Computed properties of AgAuSn (R-3m)

AgAuSn was built from AgAuSn (F-43m) by relaxing it anew from a structure of space group R-3m.

Structure relaxed by r2SCAN in our DFT code. Relaxed separately: PBEsol (our DFT code).

Computing times, on virtual CPUs of a shared AMD EPYC server
Method | k-points | One run
r2SCAN (our DFT code) | 10×10×10 | 1.7 min on 1 CPU
PBEsol (our DFT code) | 10×10×10 | 63 s on 1 CPU
r2SCAN+rVV10 (VASP) | 10×10×10 | not given
r2SCAN-L (VASP) | 10×10×10 | not given
HSE06 (our DFT code) | 8×8×8 | 67 s on 8 CPUs
One run is the wall time to compute the 6-atom cell from scratch, at fixed geometry with those k-points, plus any analysis of its bands, orbitals and charges, which differs between methods.

The plasma energy is the unscreened one, from the bands' slopes on the Fermi surface, which was sampled on a fine grid of its own, and not on the k-mesh. It is not the plasmon's energy, which is shifted by transitions between bands. Among metals that have been measured, Drude fits to optical data mostly come within 10% of such values for simple and noble metals. They are up to about 40% lower for transition metals and their compounds, and lower still for strongly correlated ones. The mean over directions is a root mean square. Spin-orbit coupling can matter with Au: in tests on metals with 5d elements, it lowered the plasma energy by 5% typically and 17% at most. The product ρλ of resistivity and mean free path follows from the Fermi surface alone, which was sampled on a fine grid of its own, and not on the k-mesh. It assumes one mean free path λ for all electrons, and gives neither ρ nor λ by itself. The smaller it is, the less resistivity a thin film's or wire's surfaces add. As a guide to real films it is rough: among metals that have been measured, fits to resistivity against thickness match it for some, and are larger for most, at times tenfold. The mean over directions is a harmonic one, and can be far from the value in any one direction: here the values in the basal plane and along c differ by a factor of up to 1.8. Spin-orbit coupling can matter with Au: in tests on W and Pt, it raised ρλ by 10 to 25%.

Property | Method and value
Formation energy (eV/atom) | r2SCAN gives −0.017, PBEsol gives −0.071
Volume per atom (Å³) | r2SCAN gives 21.77, PBEsol gives 21.02
Drude plasma energy (mean over directions), in eV | r2SCAN gives 5.63, PBEsol gives 5.63
Resistivity times mean free path, ρλ (mean over directions), in 10⁻¹⁶ Ω m² | r2SCAN gives 15.3, PBEsol gives 15.1

It has no band gap in r2SCAN. It has none in HSE06 either.

At 0 K, PBEsol finds an imaginary vibration in a supercell of 384 atoms, which may only come from too few k-points, though local-orbital AM05 in the program SIESTA finds no imaginary vibration at the zone centre. In r2SCAN another structure, of space group F-43m, lies 31 meV/atom lower.

data_AgAuSn
_symmetry_space_group_name_H-M 'R-3m'
_symmetry_Int_Tables_number 166
_cell_length_a 4.572
_cell_length_b 4.572
_cell_length_c 21.648
_cell_angle_alpha 90
_cell_angle_beta 90
_cell_angle_gamma 120
loop_
_atom_site_label
_atom_site_fract_x
_atom_site_fract_y
_atom_site_fract_z
Ag1 0 0 0
Ag2 0 0 0.5
Sn1 0 0 0.2612
Au1 0 0 0.1253